Relaxed structures: InSeF

In InSeF, every In atom was replaced by Al, Sc or Ga. Each began in the structure of InSeF, and the atoms and the lattice relaxed within its symmetry.

InSeF (C2/m), relaxed in rVV10 (our DFT code):
{"group": "C2/m", "cell": {"a": 12.089, "b": 3.944, "c": 6.037, "beta": 114.06}, "sites": [["F", "4i", 0.1811, 0, 0.8595], ["In", "4i", 0.225, 0, 0.2431], ["Se", "4i", 0.0898, 0.5, 0.3144]]}

InSeF (C2/m), relaxed in HSE06+D3(BJ) (our DFT code):
{"group": "C2/m", "cell": {"a": 11.872, "b": 3.843, "c": 5.912, "beta": 114.07}, "sites": [["F", "4i", 0.1819, 0, 0.8628], ["In", "4i", 0.2245, 0, 0.2437], ["Se", "4i", 0.0915, 0.5, 0.3173]]}

InSeF (C2/m), relaxed in LDA (SIESTA):
{"group": "C2/m", "cell": {"a": 11.67, "b": 3.831, "c": 5.933, "beta": 114.36}, "sites": [["F", "4i", 0.1811, 0, 0.8575], ["In", "4i", 0.2262, 0, 0.244], ["Se", "4i", 0.0866, 0.5, 0.3111]]}

AlSeF (C2/m), unstable to distortion according to a learned potential, relaxed in r2SCAN+D3(BJ) (our DFT code) (doubtful):
{"group": "C2/m", "cell": {"a": 12.764, "b": 3.723, "c": 5.246, "beta": 112.46}, "sites": [["Al", "4i", 0.2127, 0, 0.2404], ["F", "4i", 0.1807, 0, 0.8934], ["Se", "4i", 0.1142, 0.5, 0.3485]]}

AlSeF (C2/m), unstable to distortion according to a learned potential, relaxed in rVV10 (our DFT code):
{"group": "C2/m", "cell": {"a": 12.72, "b": 3.794, "c": 5.328, "beta": 113.45}, "sites": [["Al", "4i", 0.2088, 0, 0.2384], ["F", "4i", 0.1766, 0, 0.8924], ["Se", "4i", 0.1108, 0.5, 0.3494]]}

AlSeF (C2/m), unstable to distortion according to a learned potential, relaxed in HSE06+D3(BJ) (our DFT code):
{"group": "C2/m", "cell": {"a": 12.39, "b": 3.677, "c": 5.226, "beta": 112.6}, "sites": [["Al", "4i", 0.2138, 0, 0.2391], ["F", "4i", 0.1793, 0, 0.8896], ["Se", "4i", 0.1102, 0.5, 0.3444]]}

AlSeF (C2/m), unstable to distortion according to a learned potential, relaxed in LDA (SIESTA):
{"group": "C2/m", "cell": {"a": 12.142, "b": 3.575, "c": 5.237, "beta": 111.36}, "sites": [["Al", "4i", 0.2236, 0, 0.2396], ["F", "4i", 0.184, 0, 0.8758], ["Se", "4i", 0.1066, 0.5, 0.3315]]}

ScSeF (C2/m), relaxed in rVV10 (our DFT code):
{"group": "C2/m", "cell": {"a": 9.596, "b": 3.771, "c": 6.41, "beta": 107.9}, "sites": [["F", "4i", 0.1679, 0, 0.8955], ["Sc", "4i", 0.2079, 0.5, 0.75], ["Se", "4i", 0.0978, 0.5, 0.3128]]}

ScSeF (C2/m), relaxed in HSE06+D3(BJ) (our DFT code):
{"group": "C2/m", "cell": {"a": 9.337, "b": 3.696, "c": 6.3, "beta": 107.1}, "sites": [["F", "4i", 0.1656, 0, 0.9005], ["Sc", "4i", 0.2058, 0.5, 0.7511], ["Se", "4i", 0.0994, 0.5, 0.3147]]}

ScSeF (C2/m), relaxed in LDA (SIESTA):
{"group": "C2/m", "cell": {"a": 9.364, "b": 3.676, "c": 6.236, "beta": 107.89}, "sites": [["F", "4i", 0.1666, 0, 0.8959], ["Sc", "4i", 0.2059, 0.5, 0.7492], ["Se", "4i", 0.0974, 0.5, 0.3087]]}

GaSeF (C2/m), unstable to distortion according to a learned potential, relaxed in r2SCAN+D3(BJ) (our DFT code) (doubtful):
{"group": "C2/m", "cell": {"a": 12.569, "b": 3.763, "c": 5.343, "beta": 113.75}, "sites": [["F", "4i", 0.1765, 0, 0.8779], ["Ga", "4i", 0.2106, 0, 0.2411], ["Se", "4i", 0.1096, 0.5, 0.3435]]}

GaSeF (C2/m), unstable to distortion according to a learned potential, relaxed in rVV10 (our DFT code):
{"group": "C2/m", "cell": {"a": 12.465, "b": 3.851, "c": 5.431, "beta": 114.57}, "sites": [["F", "4i", 0.172, 0, 0.8722], ["Ga", "4i", 0.2071, 0, 0.2382], ["Se", "4i", 0.1044, 0.5, 0.3419]]}

GaSeF (C2/m), unstable to distortion according to a learned potential, relaxed in HSE06+D3(BJ) (our DFT code):
{"group": "C2/m", "cell": {"a": 12.308, "b": 3.752, "c": 5.337, "beta": 114.32}, "sites": [["F", "4i", 0.1736, 0, 0.877], ["Ga", "4i", 0.2084, 0, 0.2403], ["Se", "4i", 0.1065, 0.5, 0.3437]]}

GaSeF (C2/m), unstable to distortion according to a learned potential, relaxed in LDA (SIESTA):
{"group": "C2/m", "cell": {"a": 12.019, "b": 3.689, "c": 5.327, "beta": 113.43}, "sites": [["F", "4i", 0.1777, 0, 0.8654], ["Ga", "4i", 0.2162, 0, 0.2397], ["Se", "4i", 0.1017, 0.5, 0.3309]]}

ScSeF (C2/m), held on the lattice of InSeF, relaxed in r2SCAN+D3(BJ) (our DFT code) (doubtful):
{"group": "C2/m", "cell": {"a": 12.172, "b": 3.853, "c": 5.942, "beta": 113.39}, "sites": [["F", "4i", 0.1916, 0, 0.862], ["Sc", "4i", 0.2338, 0, 0.2351], ["Se", "4i", 0.1047, 0.5, 0.3221]]}

ScSeF (C2/m), held on the lattice of InSeF, relaxed in rVV10 (our DFT code):
{"group": "C2/m", "cell": {"a": 12.089, "b": 3.944, "c": 6.037, "beta": 114.06}, "sites": [["F", "4i", 0.1916, 0, 0.8623], ["Sc", "4i", 0.2326, 0, 0.2337], ["Se", "4i", 0.1021, 0.5, 0.321]]}

ScSeF (C2/m), held on the lattice of InSeF, relaxed in HSE06+D3(BJ) (our DFT code):
{"group": "C2/m", "cell": {"a": 11.873, "b": 3.843, "c": 5.912, "beta": 114.07}, "sites": [["F", "4i", 0.1908, 0, 0.8607], ["Sc", "4i", 0.2321, 0, 0.234], ["Se", "4i", 0.1002, 0.5, 0.3201]]}

ScSeF (C2/m), held on the lattice of InSeF, relaxed in LDA (SIESTA):
{"group": "C2/m", "cell": {"a": 11.672, "b": 3.831, "c": 5.933, "beta": 114.38}, "sites": [["F", "4i", 0.1933, 0, 0.8604], ["Sc", "4i", 0.234, 0, 0.2335], ["Se", "4i", 0.0994, 0.5, 0.3204]]}
